Crystal record: Sc2Pd3Al3 (P-4m2)

The starting structure is that of ScPd3 (Pm-3m), with half of the Pd replaced by Al in one ordered arrangement.

How was it computed?
PBEsol: plane-wave DFT, gave the structure
MACE-MPA-0: machine-learned potential, relaxed for itself

Computing times, on virtual CPUs of a shared Intel Xeon (Granite Rapids) server
Method | k-points | One run
PBEsol | 10×10×5 | 94 s on 1 CPU
r2SCAN | 10×10×5 | 65 s on 1 CPU
MACE-MPA-0 | n/a | under 1 s on 1 CPU
One run is the wall time to compute the 8-atom cell from scratch, at fixed geometry with those k-points, plus any analysis of its bands, orbitals and charges, which differs between methods.

The density of states is a broadened average over interpolated bands, and can be 20% or more from the value at the Fermi level itself.

Where are the atoms?
The crystal is tetragonal (P-4m2). Its primitive cell in POSCAR format:
Sc2Pd3Al3
1.0
-3.9141 0 0
0 -3.9141 0
0 0 8.4224
Al Sc Pd
3 2 3
Direct
0.5 0 0.2468
0 0.5 0.7532
0.5 0.5 0.5
0 0 0
0 0 0.5
0 0.5 0.2557
0.5 0.5 0
0.5 0 0.7443

What does the calculation predict?
Property | PBEsol | MACE-MPA-0
Formation energy (eV/atom) | −0.685 | −0.716
Volume per atom (Å³) | 16.13 | 16.60
Bulk modulus (GPa) | n/a | 114
Density of states at E_F (states/eV per atom) | 0.73 | n/a
Highest phonon at Γ (cm⁻¹) | 356 | 324

It has no band gap in PBEsol, and the states at the Fermi level are mainly Sc d and Pd d.

What is known of its stability?
At 0 K, PBEsol finds no imaginary vibration at the zone centre.